Computed properties of ScBiRu2O6 (R3)

ScBiRu2O6 was derived from ScBiFe2O6 (R3; itself made from BiFeO3 by substitution) by replacing Fe by Ru.

The geometry is from PBE (VASP, 520 eV cutoff) under symmetry constraints. Values from the machine-learned potential MACE-MPA-0 and r2SCAN+rVV10 (our DFT code) follow a separate relaxation.

Computing times, on virtual CPUs of a shared Intel Xeon (Granite Rapids) server
Method | k-points | One run
PBE (VASP) | 7×7×7 | not given
r2SCAN+rVV10 (our DFT code) | 7×7×7 | 2 min on 4 CPUs
HSE06 (our DFT code) | 4×4×4 | 2.2 min on 8 CPUs
MACE-MPA-0 | n/a | under 1 s on 1 CPU
One run is the wall time to compute the 10-atom cell from scratch, at fixed geometry with those k-points, plus any analysis of its bands, orbitals and charges, which differs between methods.

The density of states is a broadened average over interpolated bands, and can be 20% or more from the value at the Fermi level itself. PBE often misses the gap of magnetic compounds like this one. Bulk ScBiRu2O6 was computed with parallel spins. At its relaxed geometry under PBE, one antiparallel start ends within 15 meV per magnetic atom, so the true order is left open.

data_ScBiRu2O6
_symmetry_space_group_name_H-M 'R3'
_symmetry_Int_Tables_number 146
_cell_length_a 5.463
_cell_length_b 5.463
_cell_length_c 14.188
_cell_angle_alpha 90
_cell_angle_beta 90
_cell_angle_gamma 120
loop_
_atom_site_label
_atom_site_fract_x
_atom_site_fract_y
_atom_site_fract_z
O1 0.3572 0.278 0.2161
O2 0.0103 0.3705 0.0428
Sc1 0 0 0.9918
Ru1 0 0 0.7856
Ru2 0 0 0.2887
Bi1 0 0 0.5032

Property | PBE | MACE-MPA-0 | r2SCAN+rVV10
Formation energy (eV/atom) | −1.469 | n/a | −1.698
Spin moment per atom (μB) | 0.20 | n/a | 0.20
Volume per atom (Å³) | 12.22 | 12.33 | 11.76
Bulk modulus (GPa) | n/a | 172 | n/a
Density of states at E_F (states/eV per atom) | 0.55 | n/a | 0.42

It has no band gap in PBE, and the states at the Fermi level are mainly Ru d.

At 0 K, MACE-MPA-0 finds no imaginary vibration in a supercell of 80 atoms.